Crystal record: Nb6Ga2C (I4/mmm)

Nb6Ga2C was derived from V6Ga2C (Immm) by replacing V by Nb.

Method
We optimised the atoms and lattice with plane-wave PBEsol in GPAW, keeping the symmetry. For comparison we relaxed it with the machine-learned potential PET-OMat-S, r2SCAN (VASP) and optPBE-vdW (VASP).

Computing times, on virtual CPUs of a shared Intel Xeon server
Method | k-points | One run
PBEsol (GPAW) | 8×8×8 | 84 s on 6 CPUs
optPBE-vdW (VASP) | 8×8×8 | not given
r2SCAN (VASP) | 8×8×8 | not given
PET-OMat-S | n/a | under 1 s on 1 CPU
One run is the wall time to compute the 9-atom cell from scratch, at fixed geometry with those k-points, plus any analysis of its bands, orbitals and charges, which differs between methods.

The formation energy's elemental references include diamond-cubic C. optPBE-vdW is a nonlocal van der Waals functional whose exchange was fitted to molecular dimers. The density of states is a broadened average over interpolated bands, and can be 20% or more from the value at the Fermi level itself.

Structure
The crystal is tetragonal (I4/mmm). Its primitive cell in extended XYZ format, in Å:
9
Lattice="-3.1129 -3.6915 -3.1129 3.1129 -3.6915 3.1129 -3.1129 3.6915 3.1129" pbc="T T T"
C 0 0 0
Nb 0 -2.078 0
Nb 0 -5.305 0
Nb -1.528 0 1.528
Nb -1.585 -3.691 1.585
Nb -1.585 -3.691 -1.585
Nb 1.585 -3.691 1.585
Ga 0 -1.846 3.113
Ga -3.113 -1.846 0

Stability
At 0 K, PET-OMat-S finds a vibration that is very soft or unstable.

Properties
Property | Method and value
Formation energy (eV/atom) | PBEsol gives −0.264, PET-OMat-S gives −0.218, r2SCAN gives −0.288, optPBE-vdW gives −0.228
Volume per atom (Å³) | PBEsol gives 15.90, PET-OMat-S gives 16.61, r2SCAN gives 16.28, optPBE-vdW gives 16.54
Bulk modulus (GPa) | PET-OMat-S gives 170
Density of states at E_F (states/eV per atom) | PBEsol gives 0.66, r2SCAN gives 0.64, optPBE-vdW gives 0.70

It has no band gap in PBEsol, and the states at the Fermi level are mainly Nb d.